Relaxed structures: BaIn4Sb2

Films of BaIn4Sb2 with (010) faces were cut to different thicknesses. Each has the bulk's composition, and bare surfaces. Indices refer to the conventional cell of the ordered crystal (C2/m). The in-plane lattice was held at the bulk's, and all atoms relaxed.

The (010) surface of BaIn4Sb2 (C2/m), 5.1 Å film, relaxed in PBEsol:
14
Lattice="9.3486 -0.0054 0 -1.3657 8.8369 0 0 0 15.5442" pbc="T T F"
In 7.719 2.61 6.064
In 0.264 6.222 6.064
Sb 1.329 2.203 6.447
Sb 6.654 6.629 6.447
Ba 3.991 4.416 6.695
In 6.141 0.106 6.948
In 1.842 8.725 6.948
In 7.199 4.304 8.597
In 0.784 4.527 8.597
Ba 0 0 8.849
Sb 2.662 2.213 9.097
Sb 5.321 6.618 9.097
In 5.621 1.8 9.48
In 2.362 7.031 9.48

The (010) surface of BaIn4Sb2 (C2/m), 7.6 Å film, relaxed in PBEsol:
21
Lattice="9.3486 -0.0054 0 -1.3657 8.8369 0 0 0 18.0883" pbc="T T F"
In 7.449 3.156 6.272
In 0.534 5.676 6.272
Sb 0.934 2.38 6.494
Sb 7.049 6.451 6.494
Ba 3.991 4.416 6.7
In 6.244 0.054 6.806
In 1.739 8.777 6.806
Ba 0 0 9.044
Sb 3.76 1.849 9.044
In 6.571 2.258 9.044
In 1.225 3.613 9.044
In 6.758 5.218 9.044
In 1.412 6.573 9.044
Sb 4.223 6.983 9.044
In 6.244 0.054 11.283
In 1.739 8.777 11.283
Ba 3.991 4.416 11.389
Sb 0.934 2.38 11.594
Sb 7.049 6.451 11.594
In 7.449 3.156 11.816
In 0.534 5.676 11.816

The (010) surface of BaIn4Sb2 (C2/m), 10.2 Å film, relaxed in PBEsol:
28
Lattice="9.3486 -0.0054 0 -1.3657 8.8369 0 0 0 20.6325" pbc="T T F"
In 7.546 3.073 6.106
In 0.437 5.759 6.106
Sb 1.038 2.223 6.276
Sb 6.945 6.609 6.276
Ba 3.991 4.416 6.751
In 3.152 0.01 7.017
In 4.831 8.822 7.017
In 1.192 3.576 8.793
In 6.791 5.255 8.793
In 6.471 2.393 8.925
In 1.512 6.439 8.925
Ba 0 0 8.951
Sb 3.639 1.883 9.283
Sb 4.344 6.948 9.283
Sb 0.352 2.532 11.349
Sb 7.631 6.299 11.349
In 6.869 2.018 11.707
Ba 3.991 4.416 11.681
In 1.114 6.814 11.707
In 2.8 0.839 11.839
In 5.183 7.992 11.839
In 0.84 4.406 13.616
In 7.143 4.425 13.616
Ba 0 0 13.882
Sb 2.953 2.193 14.357
Sb 5.03 6.638 14.357
In 5.794 1.338 14.526
In 2.189 7.494 14.526

The (010) surface of BaIn4Sb2 (C2/m), 12.7 Å film, relaxed in PBEsol:
35
Lattice="9.3486 -0.0054 0 -1.3657 8.8369 0 0 0 23.1766" pbc="T T F"
In 7.433 3.009 6.128
In 0.55 5.823 6.128
Sb 0.943 2.379 6.454
Sb 7.04 6.453 6.454
Ba 3.991 4.416 6.699
In 3.115 0.098 6.845
In 4.868 8.734 6.845
In 6.334 2.164 8.894
In 1.649 6.668 8.894
Ba 0 0 9.029
In 0.803 3.852 8.963
In 7.18 4.979 8.963
Sb 3.486 2.016 9.102
Sb 4.496 6.815 9.102
In 3.119 0.529 11.588
In 7.192 2.24 11.588
Sb 0.714 2.463 11.588
Ba 3.991 4.416 11.588
Sb 7.269 6.368 11.588
In 0.791 6.591 11.588
In 4.864 8.303 11.588
Ba 0 0 14.148
Sb 3.486 2.016 14.075
Sb 4.496 6.815 14.075
In 0.803 3.852 14.214
In 7.18 4.979 14.214
In 6.334 2.164 14.283
In 1.649 6.668 14.283
In 3.115 0.098 16.331
In 4.868 8.734 16.331
Ba 3.991 4.416 16.478
Sb 0.943 2.379 16.722
Sb 7.04 6.453 16.722
In 7.433 3.009 17.049
In 0.55 5.823 17.049
